Crystal record: TmFe5Ge (Pnma)

The starting structure is that of CeCu5Sn (Pnma), with Ce replaced by Tm, Cu replaced by Fe, and Sn replaced by Ge.

VASP relaxed the atoms and the lattice in PBE, with PBE PAW potentials (Fe_pv, Ge_d, Tm_3), a 520 eV cutoff, Gaussian smearing of 0.1 eV and 4×6×3 k-points along the computed cell's own vectors. The spins are collinear and spin–orbit coupling is left out, so no moment has an orbital part. An atom's moment is the part within a sphere round it, so the atoms' moments needn't add up to the cell's. In a test, such moments on V to Ni lay typically 0.2 to 0.4 μB from measured ordered moments.

Computing times, on virtual CPUs of a shared server
Method | k-points | Work | Runs | Total CPU time
PBE (VASP) | 4×6×3 | 1 cell of 28 atoms, relaxed | 2 | 6 h
A total includes any relaxation, mostly from another method's geometry, and further runs for band edges, spin states, other properties or references, whose cells and meshes can differ.

The 4f electrons of Tm are frozen in the core, as in Tm³⁺, so no computed moment includes theirs. By Hund's rules the free ion has 7 μB, from spin and orbit together, and a crystal's field can lower that. The PBE formation energy is against the pure elements, each relaxed by the same method, and has no fitted corrections. In a test on known compounds, such values lay typically 0.05 eV per atom from measured enthalpies, and over 0.18 in one case of ten. It doesn't show whether the crystal is stable against other compounds.

The crystal is orthorhombic, Pnma (No. 62), with a = 7.888 Å, b = 4.884 Å, c = 9.993 Å. These and the sites are of the conventional cell, and the computed one has 28 atoms.

Element | Site | Position | Spin moment in PBE, without the 4f electrons of Tm (μB)
Fe | 8d | 0.0624, 0.0043, 0.8101 | 1.76
Fe | 4c | 0.1914, 1/4, 0.2539 | 1.87
Fe | 4c | 0.4368, 1/4, 0.1023 | 1.99
Fe | 4c | 0.0883, 1/4, 0.0196 | 2.16
Ge | 4c | 0.1452, 3/4, 0.3588 | −0.09
Tm | 4c | 0.2382, 1/4, 0.5618 | −0.32

Net spin moment of the 28-atom cell, without the 4f electrons of Tm: PBE gives 36.19 μB
Formation energy: PBE gives −0.127 eV/atom
Volume: PBE gives 13.75 Å³ per atom

In PBE the state given has parallel spins, and no gap or one of under 0.1 eV. Its spins started with sizes of 3 μB on Fe. The crystal was relaxed from a start with parallel spins. No other order was tried, so the true one is left open. The relaxation kept the symmetry of the atoms and their starting spins. Any distortions of under 0.02 Å were then averaged out.